Crystal record: TiMoGe (P3m1)

This crystal was built from TiMoC (P3m1; itself made from Nb2C by substitution) by replacing C by Ge.

Method
The geometry is from PBEsol (Quantum ESPRESSO, 80 Ry cutoff) under symmetry constraints. Values from TPSS (VASP) follow a separate relaxation.

Computing times, on virtual CPUs of a shared server
Method | k-points | One run
PBEsol (Quantum ESPRESSO) | 13×13×7 | 2.3 min on 2 CPUs
TPSS (VASP) | 13×13×7 | not given
One run is the wall time to compute the 3-atom cell from scratch, at fixed geometry with those k-points, plus any analysis of its bands, orbitals and charges, which differs between methods.

The plasma energy is the unscreened one, from the bands' slopes on the Fermi surface, which was sampled on a fine grid of its own, and not on the k-mesh. It is not the plasmon's energy, which is shifted by transitions between bands. Among metals that have been measured, Drude fits to optical data mostly come within 10% of such values for simple and noble metals. They are up to about 40% lower for transition metals and their compounds, and lower still for strongly correlated ones. The mean over directions is a root mean square. The product ρλ of resistivity and mean free path follows from the Fermi surface alone, which was sampled on a fine grid of its own, and not on the k-mesh. It assumes one mean free path λ for all electrons, and gives neither ρ nor λ by itself. The smaller it is, the less resistivity a thin film's or wire's surfaces add. As a guide to real films it is rough: among metals that have been measured, fits to resistivity against thickness match it for some, and are larger for most, at times tenfold. The mean over directions is a harmonic one.

Structure
The crystal is trigonal (P3m1). Its primitive cell in extended XYZ format, in Å:
3
Lattice="3.1065 0 0 -1.5533 2.6903 0 0 0 5.7942" pbc="T T T"
Ge 0 0 5.745
Ti 0 1.794 1.955
Mo 1.553 0.897 3.888

Properties
Formation energy (eV/atom): PBEsol gives −0.050, TPSS gives −0.038
Volume per atom (Å³): PBEsol gives 16.14, TPSS gives 16.41
Drude plasma energy (mean over directions), in eV: PBEsol gives 3.31
Resistivity times mean free path, ρλ (mean over directions), in 10⁻¹⁶ Ω m²: PBEsol gives 16.8

It has no band gap in PBEsol, and the states at the Fermi level are mainly Mo d and Ti d. The machine-learned potential SevenNet-l3i5 has no result, as it relaxes the crystal to another structure.